InAg7Se4 (C2/m)

InAg7Se4 was derived from InCu7O4 (C2/m; itself made from Cu2O by substitution) by replacing Cu by Ag, then replacing O by Se.

VASP relaxed the cell in PBEsol, with PBE PAW potentials (Se, Ag, In_d), a 520 eV cutoff, Gaussian smearing of 0.1 eV.

Computing times, on virtual CPUs of a shared server
Method | k-points | One run
PBEsol (VASP) | 4×4×2 | 2.8 min on 2 CPUs
r2SCAN+rVV10 (VASP) | 4×4×2 | 7.2 min on 4 CPUs
One run is the wall time to compute the 12-atom cell from scratch, at fixed geometry with those k-points, plus any analysis of its bands, orbitals and charges, which differs between methods.

The cell's proportions changed by 165% as it relaxed.

The crystal is monoclinic (C2/m). Its primitive cell in extended XYZ format, in Å:
12
Lattice="-7.0509 0.8801 -0.3436 -1.9315 6.838 -0.3436 -4.0049 3.4412 -6.1563" pbc="T T T"
Se -4.451 3.824 -3.683
Se -6.374 5.477 -0.574
Se -6.613 5.683 -6.27
Se -8.537 7.335 -3.16
Ag -8.487 9.872 -5.239
Ag -11.037 6.905 -5.239
Ag -6.494 5.58 -3.422
Ag -4.5 1.287 -1.604
Ag -1.95 4.255 -1.604
Ag -4.491 3.859 -0.344
Ag 0 0 0
In -2.002 1.721 -3.078

Volume per atom (Å³): PBEsol gives 22.68
Highest TO phonon at Γ (cm⁻¹): PBEsol gives 237

It has no band gap in PBEsol. The machine-learned potential MACE-MPA-0 has no result, as it relaxes the crystal to another structure.

At 0 K, PBEsol finds it unstable, with imaginary vibration at the zone centre (down to 25i cm⁻¹).